MgCu7S5Se3 (P3m1)

MgCu7S5Se3 was built from MgZn7S5Se3 (P3m1; itself made from ZnS by substitution) by replacing Zn by Cu.

r2SCAN: meta-GGA DFT (VASP), gave the structure
HSE06: hybrid DFT (VASP), at the r2SCAN geometry
PBEsol: plane-wave DFT (VASP), relaxed for itself

Computing times, on virtual CPUs of a shared Intel Xeon server
Method | k-points | One run
r2SCAN (VASP) | 10×10×1 | 4 min on 12 CPUs
PBEsol (VASP) | 10×10×1 | 4.1 min on 2 CPUs
HSE06 (VASP) | 10×10×1 | 41 min on 16 CPUs
One run is the wall time to compute the 16-atom cell from scratch, at fixed geometry with those k-points, plus any analysis of its bands, orbitals and charges, which differs between methods. HSE06 (VASP) takes its exact exchange from every second k-point along each axis.

The formation energy's elemental references include the S8 molecule. HSE06 tends to make a metal's bands too wide and its moments too large, so a GGA is often nearer to measurement. The density of states is a broadened average over interpolated bands, and can be 20% or more from the value at the Fermi level itself.

Method | Formation energy (eV/atom) | Volume per atom (Å³) | Density of states within 0.4 eV of E_F (states/eV per atom)
r2SCAN | −0.361 | 18.91 | 0.76
HSE06 | n/a | n/a | 0.61
PBEsol | −0.271 | 18.51 | 0.74

It has no band gap in r2SCAN, and the states at the Fermi level are mainly Cu d and S p. It has none in HSE06 either.

At 0 K, the machine-learned potential SevenNet-0 finds no imaginary vibration in a supercell of 64 atoms.

The crystal is trigonal (P3m1). Its primitive cell in POSCAR format:
MgCu7S5Se3
1.0
3.7435 0 0
-1.8718 3.242 0
0 0 24.9265
Mg S Cu Se
1 5 7 3
Direct
0 0 0.0087
0.3333 0.6667 0.2228
0.3333 0.6667 0.8352
0.3333 0.6667 0.4711
0.6667 0.3333 0.7167
0 0 0.1058
0.3333 0.6667 0.7453
0.3333 0.6667 0.1315
0.6667 0.3333 0.864
0.6667 0.3333 0.2482
0.3333 0.6667 0.3825
0 0 0.4952
0.6667 0.3333 0.6285
0 0 0.5914
0.6667 0.3333 0.9596
0.6667 0.3333 0.3438